Computed properties of Lu4Bi3P (Pm-3m)

This crystal was derived from LuSb (Fm-3m) by replacing 25% of the Sb by P in an ordered pattern, then replacing Sb by Bi.

Method
Our DFT code relaxed the cell in PBEsol, with our DFT code's soft PAW datasets, plane waves to 420 eV, Gaussian smearing of 0.02 eV. A copy was also relaxed with the machine-learned potential PET-MAD-S 1.6 and PBE (VASP).

Computing times, on virtual CPUs of a shared Intel Xeon (Granite Rapids) server
Method | k-points | One run
PBEsol (our DFT code) | 5×5×5 | 35 s on 1 CPU
revTPSS (VASP) | 5×5×5 | not given
PET-MAD-S 1.6 | n/a | under 1 s on 1 CPU
One run is the wall time to compute the 8-atom cell from scratch, at fixed geometry with those k-points, plus any analysis of its bands, orbitals and charges, which differs between methods.

A machine-learned potential finds that this structure, once disturbed, distorts and gains at least 8 meV per atom. So the relaxed lattice, and any moduli, can be off. The formation energy's elemental references include orthorhombic P.

Properties
Method | Formation energy (eV/atom) | Volume per atom (Å³) | Bulk modulus (GPa) | Highest TO phonon at Γ (cm⁻¹)
PBEsol | −0.847 | 26.74 | 68 | 161
PET-MAD-S 1.6 | −0.987 | 27.10 | 63 | 169
PBE | −0.835 | 27.95 | 61 | n/a

It has no band gap in PBEsol.

Stability
At 0 K, PBEsol finds no imaginary vibration at the zone centre, though PET-MAD-S 1.6 finds a vibration that is very soft or unstable.

Structure
data_Lu4Bi3P
_symmetry_space_group_name_H-M 'Pm-3m'
_symmetry_Int_Tables_number 221
_cell_length_a 5.98
_cell_length_b 5.98
_cell_length_c 5.98
_cell_angle_alpha 90
_cell_angle_beta 90
_cell_angle_gamma 90
loop_
_atom_site_label
_atom_site_fract_x
_atom_site_fract_y
_atom_site_fract_z
P1 0.5 0.5 0.5
Bi1 0 0 0.5
Lu1 0 0 0
Lu2 0 0.5 0.5